Tetragonal Y4Pt4GaSn from first principles

This crystal was built from Y2Pt2Sn (P4/mbm) by replacing 50% of the Sn by Ga in an ordered pattern, then rearranging the Ga and Sn atoms into a pattern of space group P4/mnc.

r2SCAN: meta-GGA DFT (VASP), gave the structure
PBEsol: plane-wave DFT (VASP), relaxed for itself
PET-OMAD-S: machine-learned potential, relaxed for itself

Computing times, on virtual CPUs of a shared Intel Xeon server
Method | k-points | One run
r2SCAN (VASP) | 5×5×5 | not given
r2SCAN (GPAW) | 5×5×5 | 39 min on 8 CPUs
PBEsol (VASP) | 5×5×5 | not given
OFR2 (VASP) | 5×5×5 | not given
PET-OMAD-S | n/a | under 1 s on 1 CPU
One run is the wall time to compute the 20-atom cell from scratch, at fixed geometry with those k-points, plus any analysis of its bands, orbitals and charges, which differs between methods.

The density of states is a broadened average over interpolated bands, and can be 20% or more from the value at the Fermi level itself. The k-mesh alone can make changes of about 3% in the density of states, so its trend here is hardly resolved.

Method | Formation energy (eV/atom) | Volume per atom (Å³) | Bulk modulus (GPa) | Density of states within 0.4 eV of E_F (states/eV per atom)
r2SCAN | −1.185 | 21.56 | n/a | 0.52
PBEsol | −1.083 | 20.93 | n/a | 0.56
PET-OMAD-S | −1.086 | 20.92 | 104 | n/a

It has no band gap in r2SCAN.

At 0 K, PET-OMAD-S finds no imaginary vibration at the zone centre.

The crystal is tetragonal, P4/mnc (No. 128), with a = 7.677 Å, c = 7.318 Å. Its sites are Y 8g (0.328, 0.172, 1/4); Ga 2a (0, 0, 0); Sn 2b (0, 0, 1/2); Pt 8h (0.124, 0.364, 0).